Hexagonal Cd4HgS5 from first principles

This crystal was modelled from Cd4HgS5 (P3m1; itself made from Cd4HgSe5 by substitution) by rearranging the Cd and Hg atoms into a pattern of space group P63mc.

Method
PBEsol: plane-wave DFT (VASP), gave the structure
HSE06@PBE: hybrid DFT (GPAW), at the PBEsol geometry
PET-OMAD-S: machine-learned potential, relaxed for itself

Computing times, on virtual CPUs of a shared server
Method | k-points | One run
PBEsol (VASP) | 6×6×1 | not given
r2SCAN (Quantum ESPRESSO) | 6×6×1 | 5.6 min on 8 CPUs
HSE06@PBE (GPAW) | 4×4×1 | not given
PET-OMAD-S | n/a | under 1 s on 1 CPU
One run is the wall time to compute the 20-atom cell from scratch, at fixed geometry with those k-points, plus any analysis of its bands, orbitals and charges, which differs between methods.

Spin-orbit coupling is left out of the properties listed below, though the crystal holds Hg. The formation energy's elemental references include the S8 molecule.

Structure
The crystal is hexagonal (P63mc). Its primitive cell in POSCAR format:
Cd4HgS5
1.0
0 3.5843 2.0694
0 -3.5843 2.0694
33.6576 0 0
S Cd Hg
10 8 2
Direct
0 0 0.0263
0 0 0.2256
0 0 0.4267
0 0 0.626
0 0 0.8252
0.3333 0.6667 0.126
0.3333 0.6667 0.3252
0.3333 0.6667 0.5263
0.3333 0.6667 0.7256
0.3333 0.6667 0.9267
0 0 0.1015
0 0 0.3009
0 0 0.502
0 0 0.7012
0.3333 0.6667 0.2012
0.3333 0.6667 0.6015
0.3333 0.6667 0.8009
0.3333 0.6667 0.002
0 0 0.901
0.3333 0.6667 0.401

Stability
At 0 K, PET-OMAD-S finds no imaginary vibration in a supercell of 80 atoms.

Properties
Property | Method and value
Band gap (eV) | PBEsol gives 0.57, HSE06@PBE gives 1.57
Formation energy (eV/atom) | PBEsol gives −0.529, PET-OMAD-S gives −0.544
Volume per atom (Å³) | PBEsol gives 24.96, PET-OMAD-S gives 24.86
Bulk modulus (GPa) | PET-OMAD-S gives 60

In PBEsol the gap is direct; the valence edge is mainly S p; the conduction edge is mainly S s, Cd s and Hg s.